Trigonal CsKScInCl6 from first principles

CsKScInCl6 was modelled from Cs2ScInCl6 (R-3) by replacing 50% of the Cs by K in an ordered pattern.

Structure relaxed by r2SCAN in our DFT code. Also run on that structure: the hybrid HSE06 (our DFT code). Relaxed separately: PBEsol (our DFT code).

Computing times, on virtual CPUs of a shared AMD EPYC server
Method | k-points | One run
r2SCAN (our DFT code) | 5×5×5 | 96 s on 1 CPU
PBEsol (our DFT code) | 5×5×5 | 59 s on 1 CPU
r2SCAN+rVV10 (our DFT code) | 5×5×5 | 66 s on 2 CPUs
SCAN+rVV10 (VASP) | 5×5×5 | not given
HSE06 (our DFT code) | 3×3×3 | 54 s on 1 CPU
DD-r2SCANH (our DFT code) | 3×3×3 | 84 s on 2 CPUs
One run is the wall time to compute the 10-atom cell from scratch, at fixed geometry with those k-points, plus any analysis of its bands, orbitals and charges, which differs between methods. One run of DD-r2SCANH (our DFT code) leaves out the run for its permittivity.

Property | r2SCAN | HSE06 | PBEsol
Band gap (eV) | 3.01 | 3.85 | 2.64
Formation energy (eV/atom) | −2.111 | n/a | −1.884
Volume per atom (Å³) | 32.00 | n/a | 30.94
Mean static permittivity | 11.9 | n/a | 12.3
Bulk modulus (GPa) | n/a | n/a | 18

In r2SCAN the valence edge is mainly In s and Cl p; the conduction edge is mainly Sc d. The hybrid DD-r2SCANH in our DFT code disagrees on the band gap, giving 5.20 eV.

At 0 K, r2SCAN finds no imaginary vibration at the zone centre, though the machine-learned potential MACE-MPA-0 finds a vibration that is very soft or unstable. Its r2SCAN energy of mixing from Cs2ScInCl6 and K2ScInCl6 in the R-3 structure is +6 meV/atom.

The crystal is trigonal (R3). Its primitive cell in POSCAR format:
CsKScInCl6
1.0
3.9377 2.2734 5.9575
-3.9377 2.2734 5.9575
0 -4.5469 5.9575
Cl Sc In K Cs
6 1 1 1 1
Direct
0.7989 0.1605 0.2935
0.2045 0.8741 0.6879
0.2935 0.7989 0.1605
0.6879 0.2045 0.8741
0.1605 0.2935 0.7989
0.8741 0.6879 0.2045
0.0009 0.0009 0.0009
0.5026 0.5026 0.5026
0.2292 0.2292 0.2292
0.7478 0.7478 0.7478